Relaxed structures: TiGeSi

Films of TiGeSi with (100) faces were cut to different thicknesses. Each has the bulk's composition, and bare surfaces. Indices refer to the conventional cell of the ordered crystal (Fdd2). The in-plane lattice was held at the bulk's, and all atoms relaxed.

The (100) surface of TiGeSi (Fdd2), 3.7 Å film, relaxed in r2SCAN (VASP):
9
Lattice="6.0379 0.0176 0 -0.1671 6.0357 0 0 0 15.4378" pbc="T T F"
Ge 0.323 3.469 6.312
Ti 4.475 1.579 6.681
Si 2.535 0.016 6.853
Ge 0.18 0.186 7.719
Si 2.462 2.538 7.719
Ti 4.268 4.401 7.719
Si -0.061 2.535 8.585
Ti 1.441 4.521 8.757
Ge 3.457 0.429 9.126

The (100) surface of TiGeSi (Fdd2), 4.9 Å film, relaxed in r2SCAN (VASP):
12
Lattice="6.0379 0.0176 0 -0.1671 6.0357 0 0 0 16.6567" pbc="T T F"
Ge 0.378 0.012 6.723
Ge 0.295 3.03 6.723
Si 2.556 3.013 6.958
Si 2.473 6.03 6.958
Ti 4.487 1.524 7.691
Ti 4.404 4.542 7.691
Ti 1.468 1.515 8.965
Ti 1.385 4.533 8.965
Si 5.575 3.021 9.698
Si 5.492 6.039 9.698
Ge 3.397 0.021 9.933
Ge 3.314 3.039 9.933

The (100) surface of TiGeSi (Fdd2), 4.9 Å film, relaxed in PBEsol (Quantum ESPRESSO):
12
Lattice="6.0002 0.0002 0 -0.1833 5.9974 0 0 0 16.6567" pbc="T T F"
Ge 0.365 0.022 6.731
Ge 0.274 3.02 6.731
Si 2.541 2.977 6.967
Si 2.449 5.976 6.967
Ti 4.456 1.5 7.704
Ti 4.365 4.498 7.704
Ti 1.456 1.5 8.953
Ti 1.365 4.498 8.953
Si 5.541 2.977 9.69
Si 5.449 5.976 9.69
Ge 3.365 0.022 9.926
Ge 3.274 3.02 9.926

The (100) surface of TiGeSi (Fdd2), 6.1 Å film, relaxed in r2SCAN (VASP):
15
Lattice="6.0379 0.0176 0 -0.1671 6.0357 0 0 0 17.8755" pbc="T T F"
Ge 0.537 3.441 6.332
Si 2.31 5.195 6.535
Ti 4.534 1.6 6.617
Ge 0.522 0.43 7.585
Si 2.56 2.694 7.623
Ti 4.475 4.544 7.793
Ge 3.513 0.518 8.938
Si 5.457 2.523 8.938
Ti 1.3 4.444 8.938
Ti 1.47 1.586 10.082
Ge 3.349 3.562 10.291
Si 5.55 5.668 10.253
Ti 4.563 1.572 11.259
Si 2.02 5.477 11.34
Ge 0.32 3.651 11.544
